Trigonal Lu6TeS12 from first principles

This crystal was derived from Sc6TeO12 (R-3) by replacing O by S, then replacing Sc by Lu.

Method
The DFT code relaxed the cell in PBEsol, with the DFT code's soft PAW datasets, plane waves to 420 eV, Gaussian smearing of 0.1 eV. A copy was also relaxed with the machine-learned potential PET-OMat-S.

Computing times, on virtual CPUs of a shared Intel Xeon server
Method | k-points | One run
PBEsol | 4×4×4 | 1.9 min on 1 CPU
r2SCAN | 4×4×4 | 1.7 min on 1 CPU
HSE06 | 4×4×4 | 2.6 min on 8 CPUs
PET-OMat-S | n/a | under 1 s on 1 CPU
One run is the wall time to compute the 19-atom cell from scratch, at fixed geometry with those k-points, plus any analysis of its bands, orbitals and charges, which differs between methods.

PBEsol: This metal's shear constants change too much with the k-mesh or smearing to give. The formation energy's elemental references include the S8 molecule. The density of states is a broadened average over interpolated bands, and can be 20% or more from the value at the Fermi level itself.

Structure
The crystal is trigonal (R-3). Its primitive cell in POSCAR format:
Lu6TeS12
1.0
5.7459 3.3174 3.6567
-5.7459 3.3174 3.6567
0 -6.6348 3.6567
S Lu Te
12 6 1
Direct
0.5767 0.8221 0.4216
0.4233 0.1779 0.5784
0.8221 0.4216 0.5767
0.1779 0.5784 0.4233
0.4216 0.5767 0.8221
0.5784 0.4233 0.1779
0.0404 0.3415 0.9785
0.9596 0.6585 0.0215
0.3415 0.9785 0.0404
0.6585 0.0215 0.9596
0.9785 0.0404 0.3415
0.0215 0.9596 0.6585
0.3288 0.6366 0.1426
0.6712 0.3634 0.8574
0.6366 0.1426 0.3288
0.3634 0.8574 0.6712
0.1426 0.3288 0.6366
0.8574 0.6712 0.3634
0 0 0

Properties
Property | PBEsol | PET-OMat-S
Formation energy (eV/atom) | −1.558 | −1.533
Volume per atom (Å³) | 22.01 | 22.84
Bulk modulus (GPa) | n/a | 68
Density of states within 0.4 eV of E_F (states/eV per atom) | 0.27 | n/a

It has no band gap in PBEsol, and the states at the Fermi level are mainly S p. With 6×6×6 k-points in place of 4×4×4, PBEsol gives a density of states within 0.4 eV of E_F of 0.30 states/eV per atom.

Stability
At 0 K, PET-OMat-S finds no imaginary vibration at the zone centre.